Relaxed structures: Al4NP3

Films of Al4NP3 with (11-20) faces were cut to different thicknesses. Each has the bulk's composition, and bare surfaces. Indices refer to the conventional cell of the ordered crystal (R3m). The in-plane lattice was held at the bulk's, and all atoms relaxed.

Al4NP3 (R3m), relaxed in PBEsol:
{"group": "R3m", "cell": {"a": 3.679, "c": 36.398}, "sites": [["Al", "3a", 0, 0, 0.0032], ["Al", "3a", 0, 0, 0.2473], ["Al", "3a", 0, 0, 0.4917], ["Al", "3a", 0, 0, 0.7598], ["N", "3a", 0, 0, 0.8118], ["P", "3a", 0, 0, 0.0679], ["P", "3a", 0, 0, 0.312], ["P", "3a", 0, 0, 0.5562]]}

The (11-20) surface of Al4NP3 (R3m), 3.7 Å film, relaxed in PBEsol:
16
Lattice="12.317 0 0 -1.0987 6.2762 0 0 0 14.8393" pbc="T T F"
P 10.562 4.879 6.144
P 8.161 0.514 6.212
P 1.697 2.926 6.224
Al 8.447 5.159 7.124
Al 6.068 0.313 7.233
N 4.933 1.746 7.334
Al -0.382 3.332 7.257
Al 3.132 1.528 7.419
Al 2.583 4.666 7.42
N 4.384 4.885 7.506
Al 0.167 0.194 7.583
Al 5.518 3.451 7.606
Al 8.997 2.021 7.715
P 7.611 3.652 8.627
P 1.148 6.064 8.616
P 11.111 1.741 8.695

The (11-20) surface of Al4NP3 (R3m), 3.7 Å film, relaxed in r2SCAN:
16
Lattice="12.3151 -0.0051 0 -1.1011 6.29 0 0 0 14.8393" pbc="T T F"
P 8.155 0.5 6.238
P 1.723 2.99 6.22
P 10.57 4.893 6.163
Al 8.431 5.126 7.084
Al 6.051 0.316 7.228
Al -0.393 3.281 7.177
N 4.932 1.759 7.317
Al 3.133 1.56 7.39
Al 2.583 4.704 7.45
N 4.382 4.904 7.522
Al 5.501 3.461 7.612
Al 0.157 0.136 7.663
Al 8.982 1.981 7.755
P 7.605 3.645 8.601
P 1.172 6.135 8.619
P 11.121 1.748 8.676

The (11-20) surface of Al4NP3 (R3m), 5.5 Å film, relaxed in PBEsol:
24
Lattice="12.317 0 0 -1.0987 6.2762 0 0 0 16.6787" pbc="T T F"
P 8.144 0.432 6.198
P 1.969 3.601 6.206
P 10.655 5.162 6.154
Al -0.312 3.37 6.737
Al 8.407 4.911 6.707
Al 3.141 1.702 6.796
N 4.951 1.708 6.9
Al 5.952 0.153 6.994
P 2.234 0.174 8.339
Al 8.762 1.355 8.339
P 11.139 1.858 8.339
Al 5.334 2.919 8.339
P 7.643 3.422 8.339
Al 2.581 4.573 8.339
N 4.444 5.052 8.339
Al 11.123 6.036 8.339
Al 5.952 0.153 9.685
N 4.951 1.708 9.779
Al 3.141 1.702 9.883
Al -0.312 3.37 9.942
Al 8.407 4.911 9.972
P 8.144 0.432 10.481
P 1.969 3.601 10.473
P 10.655 5.162 10.524

The (11-20) surface of Al4NP3 (R3m), 5.5 Å film, relaxed in r2SCAN:
24
Lattice="12.3151 -0.0051 0 -1.1011 6.29 0 0 0 16.6787" pbc="T T F"
P 8.137 0.418 6.213
P 1.964 3.596 6.217
P 10.646 5.151 6.17
Al -0.317 3.364 6.714
Al 8.397 4.913 6.688
Al 3.148 1.709 6.784
N 4.949 1.703 6.902
Al 5.943 0.151 6.988
P 2.242 0.199 8.339
Al 8.77 1.378 8.339
P 11.147 1.867 8.339
Al 5.358 2.88 8.339
P 7.645 3.439 8.339
Al 2.575 4.609 8.339
N 4.419 5.106 8.339
Al 11.133 6.067 8.339
Al 5.943 0.151 9.691
N 4.949 1.703 9.776
Al 3.148 1.709 9.895
Al -0.317 3.364 9.965
Al 8.397 4.913 9.991
P 8.137 0.418 10.466
P 1.964 3.596 10.461
P 10.646 5.151 10.508

The (11-20) surface of Al4NP3 (R3m), 7.4 Å film, relaxed in PBEsol:
32
Lattice="12.317 0 0 -1.0987 6.2762 0 0 0 18.518" pbc="T T F"
P 8.086 0.428 6.123
P 2.012 3.572 6.122
P 10.655 5.143 6.11
Al -0.248 3.418 6.772
Al 8.409 4.999 6.794
Al 3.153 1.734 6.938
Al 6.018 0.193 7.213
N 4.952 1.708 7.175
Al 8.813 1.505 8.087
Al 2.58 4.6 8.194
Al 11.178 6.107 8.196
P 11.15 1.885 8.272
P 2.291 0.2 8.42
Al 5.316 3.033 8.429
P 7.649 3.513 8.412
N 4.441 5.032 8.378
P 8.198 0.375 10.106
N 4.99 1.894 10.14
P 1.742 3.338 10.098
Al 4.767 6.171 10.089
P 10.601 5.023 10.246
Al 3.129 1.462 10.324
Al 11.727 2.969 10.322
Al 8.263 4.643 10.431
Al 5.468 3.331 11.305
N 4.403 4.847 11.343
Al 2.603 4.872 11.58
Al 0.302 0.28 11.746
Al 8.959 1.861 11.724
P 2.561 0.434 12.396
P 11.204 2.005 12.408
P 7.536 3.566 12.395

The (11-20) surface of Al4NP3 (R3m), 7.4 Å film, relaxed in r2SCAN:
32
Lattice="12.3151 -0.0051 0 -1.1011 6.29 0 0 0 18.518" pbc="T T F"
P 8.08 0.416 6.148
P 2.006 3.574 6.142
P 10.647 5.142 6.121
Al -0.263 3.409 6.736
Al 8.398 4.988 6.758
Al 3.165 1.739 6.911
Al 5.999 0.189 7.199
N 4.953 1.709 7.165
Al 8.817 1.506 8.102
Al 2.572 4.624 8.205
Al 11.183 6.13 8.195
P 11.156 1.893 8.268
P 2.297 0.221 8.397
Al 5.332 3.006 8.43
P 7.653 3.519 8.391
N 4.425 5.066 8.384
P 8.203 0.374 10.127
N 4.976 1.921 10.134
P 1.747 3.366 10.121
Al 4.781 6.151 10.088
P 10.605 5.038 10.25
Al 3.122 1.479 10.313
Al 11.733 2.985 10.323
Al 8.266 4.651 10.416
Al 5.449 3.334 11.319
N 4.403 4.854 11.353
Al 2.615 4.884 11.607
Al 0.288 0.264 11.782
Al 8.948 1.843 11.76
P 2.556 0.429 12.376
P 11.198 1.997 12.397
P 7.53 3.561 12.37

The (11-20) surface of Al4NP3 (R3m), 9.2 Å film, relaxed in PBEsol:
40
Lattice="12.317 0 0 -1.0987 6.2762 0 0 0 20.3574" pbc="T T F"
P 10.668 5.185 6.057
P 8.061 0.431 6.17
P 2.068 3.636 6.151
Al -0.223 3.472 6.713
Al 8.423 5.002 6.72
Al 3.208 1.771 6.901
N 4.982 1.71 7.246
Al 6.035 0.196 7.333
Al 8.809 1.5 8.14
P 11.164 1.915 8.192
Al 11.19 6.145 8.155
P 2.291 0.222 8.313
P 7.625 3.498 8.278
Al 2.58 4.616 8.263
N 4.44 5.028 8.545
Al 5.324 2.999 8.564
P 8.168 0.41 10.179
Al 3.091 1.492 10.179
N 4.939 1.982 10.179
Al 11.783 3.04 10.179
P 1.816 3.446 10.179
Al 8.3 4.675 10.179
P 10.608 5.071 10.179
Al 4.749 6.045 10.179
Al 5.324 2.999 11.793
N 4.44 5.028 11.813
P 2.291 0.222 12.044
P 7.625 3.498 12.079
Al 2.58 4.616 12.094
Al 8.809 1.5 12.218
P 11.164 1.915 12.165
Al 11.19 6.145 12.203
Al 6.035 0.196 13.024
N 4.982 1.71 13.111
Al 3.208 1.771 13.456
Al -0.223 3.472 13.644
Al 8.423 5.002 13.637
P 8.061 0.431 14.187
P 2.068 3.636 14.207
P 10.668 5.185 14.301
